Relaxed structures: WIrCo2

Films of WIrCo2 were cut with (001), (010) or (110) faces. Each has the bulk's composition, and bare surfaces. Indices refer to the conventional cell of the ordered crystal (Cmcm). On the hexagonal axes of the simpler crystal in which Co and W aren't told apart, (001) is of the type {0001}, (010) is of the type {10-10} and (110) is of the type {10-10}. The in-plane lattice was held at the bulk's, and all atoms relaxed.

WIrCo2 (Cmcm), spin-polarized, relaxed in r2SCAN:
{"group": "Cmcm", "cell": {"a": 5.294, "b": 9.01, "c": 4.216}, "sites": [["Co", "8g", 0.2455, 0.0783, 0.25], ["Ir", "4c", 0, 0.3365, 0.25], ["W", "4c", 0, 0.1628, 0.75]]}

The (001) surface of WIrCo2 (Cmcm), 8.3 Å film, spin-polarized, relaxed in r2SCAN:
16
Lattice="5.2253 -0.0141 0 -2.5316 4.5711 0 0 0 19.2262" pbc="T T F"
Co 1.296 0.751 6.489
Ir 0.044 3.049 6.468
Co 2.66 3.059 6.489
W 3.952 0.739 6.567
W -1.27 3.826 8.502
Co 0.046 1.474 8.551
Ir 2.615 1.529 8.588
Co 1.424 3.806 8.551
Ir 0.079 3.028 10.639
W 3.964 0.731 10.724
Co 1.269 0.751 10.675
Co 2.648 3.083 10.675
Co 0.033 1.498 12.737
W -1.258 3.818 12.659
Co 1.397 3.806 12.737
Ir 2.65 1.508 12.758

The (001) surface of WIrCo2 (Cmcm), 8.3 Å film, spin-polarized, relaxed in PBEsol:
16
Lattice="5.1967 -0.0006 0 -2.5061 4.5525 0 0 0 19.2262" pbc="T T F"
Co 1.296 0.71 6.544
Ir 0.053 3.04 6.498
Co 2.693 3.074 6.544
W 3.96 0.731 6.588
W -1.262 3.817 8.541
Co 0.049 1.494 8.558
Ir 2.582 1.545 8.566
Co 1.406 3.789 8.558
W 3.953 0.735 10.685
Co 1.285 0.763 10.668
Ir 0.109 3.007 10.66
Co 2.642 3.058 10.668
W -1.269 3.821 12.638
Co -0.002 1.478 12.682
Ir 2.637 1.512 12.728
Co 1.395 3.841 12.682

The (010) surface of WIrCo2 (Cmcm), 8.9 Å film, spin-polarized, relaxed in r2SCAN:
16
Lattice="4.2162 0 0 0 5.2936 0 0 0 20.3567" pbc="T T F"
Ir 3.162 0 6.507
W 3.162 2.647 6.587
Co 1.054 1.332 7.192
Co 1.054 3.962 7.192
Co 3.162 1.349 8.639
Co 3.162 3.945 8.639
W 1.054 2.647 9.342
Ir 1.054 0 9.415
Ir 3.162 2.647 10.942
W 3.162 0 11.015
Co 1.054 1.298 11.718
Co 1.054 3.996 11.718
Co 3.162 1.315 13.165
Co 3.162 3.979 13.165
W 1.054 0 13.769
Ir 1.054 2.647 13.85

The (010) surface of WIrCo2 (Cmcm), 8.9 Å film, spin-polarized, relaxed in PBEsol:
16
Lattice="4.151 0 0 0 5.2877 0 0 0 20.3567" pbc="T T F"
Ir 3.113 0 6.547
W 3.113 2.644 6.644
Co 1.038 1.297 7.219
Co 1.038 3.991 7.219
Co 3.113 1.305 8.677
Co 3.113 3.982 8.677
W 1.038 2.644 9.304
Ir 1.038 0 9.439
Ir 3.113 2.644 10.918
W 3.113 0 11.052
Co 1.038 1.339 11.68
Co 1.038 3.949 11.68
Co 3.113 1.347 13.137
Co 3.113 3.941 13.137
W 1.038 0 13.712
Ir 1.038 2.644 13.809

The (110) surface of WIrCo2 (Cmcm), 9.1 Å film, spin-polarized, relaxed in r2SCAN:
16
Lattice="4.2162 0 0 0 5.2253 0 0 0 20.6453" pbc="T T F"
Ir 1.054 5.129 6.531
Co 1.054 2.546 6.595
Co 3.162 3.699 7.243
W 3.162 1.192 7.303
W 1.054 3.805 8.725
Co 1.054 1.265 8.828
Co 3.162 2.468 9.523
Ir 3.162 5.121 9.544
Ir 1.054 2.437 11.101
Co 1.054 5.09 11.122
Co 3.162 1.068 11.817
W 3.162 3.753 11.921
W 1.054 1.141 13.342
Co 1.054 3.859 13.403
Ir 3.162 2.429 14.115
Co 3.162 5.011 14.05

The (110) surface of WIrCo2 (Cmcm), 9.1 Å film, spin-polarized, relaxed in PBEsol:
16
Lattice="4.151 0 0 0 5.1967 0 0 0 20.6453" pbc="T T F"
Co 1.038 2.537 6.62
Ir 1.038 5.112 6.554
Co 3.113 3.74 7.249
W 3.113 1.263 7.336
W 1.038 3.753 8.719
Co 1.038 1.229 8.847
Co 3.113 2.459 9.539
Ir 3.113 5.118 9.583
Ir 1.038 2.398 11.062
Co 1.038 5.058 11.106
Co 3.113 1.091 11.798
W 3.113 3.764 11.926
W 1.038 1.056 13.31
Co 1.038 3.777 13.396
Co 3.113 4.98 14.025
Ir 3.113 2.405 14.091
